Monoclinic Cs3Rb5Te4 from first principles

Cs3Rb5Te4 was modelled from Cs2Te (Pnma) by replacing 62.5% of the Cs by Rb in an ordered pattern.

Structure relaxed by r2SCAN in our DFT code. Also run on that structure: the hybrid HSE06 (VASP). Relaxed separately: PBEsol (our DFT code).

Computing times, on virtual CPUs of a shared AMD EPYC server
Method | k-points | One run
r2SCAN (our DFT code) | 3×4×2 | 1.7 min on 1 CPU
PBEsol (our DFT code) | 3×4×2 | 62 s on 1 CPU
r2SCAN+D3(BJ) (our DFT code) | 3×4×2 | 66 s on 1 CPU
SCAN+rVV10 (VASP) | 3×4×2 | not given
HSE06 (VASP) | 2×3×1 | not given
RS-DDH (VASP) | 2×3×1 | not given
One run is the wall time to compute the 12-atom cell from scratch, at fixed geometry with those k-points, plus any analysis of its bands, orbitals and charges, which differs between methods. One run of RS-DDH (VASP) leaves out the run for its permittivity.

Spin-orbit coupling is left out of the properties listed below, though the crystal holds Te.

The crystal is monoclinic, Pm (No. 6), with a = 9.173 Å, b = 5.710 Å, c = 11.357 Å, β = 90.5°. Its sites are Te 1a (0.738, 0, 0.3995), 1b (0.257, 1/2, 0.6200), 1b (0.745, 1/2, 0.8785), 1a (0.238, 0, 0.1063); Rb 1a (0.529, 0, 0.6822), 1b (0.478, 1/2, 0.3428), 1b (0.979, 1/2, 0.1570), 1b (0.351, 1/2, 0.9283), 1b (0.853, 1/2, 0.5734); Cs 1a (0.028, 0, 0.8096), 1a (0.651, 0, 0.0769), 1a (0.152, 0, 0.4254).

Property | r2SCAN | HSE06 | PBEsol
Band gap (eV) | 2.18 | 2.47 | 1.71
Formation energy (eV/atom) | −1.207 | n/a | −0.989
Volume per atom (Å³) | 49.57 | n/a | 47.20
Harmonic-mean electron mass (m_e) | 0.288 | n/a | 0.253

In r2SCAN the gap is direct; the valence edge is mainly Te p; the conduction edge is mainly Rb s and Te s. The hybrid RS-DDH in the program VASP disagrees on the band gap, giving 3.28 eV. Local-orbital LDA in the program SIESTA disagrees on the volume per atom, giving 43.17 Å³.

At 0 K, r2SCAN finds a vibration that is very soft or unstable. Its r2SCAN energy of mixing from Cs2Te and Rb2Te in the Pnma structure is +12 meV/atom.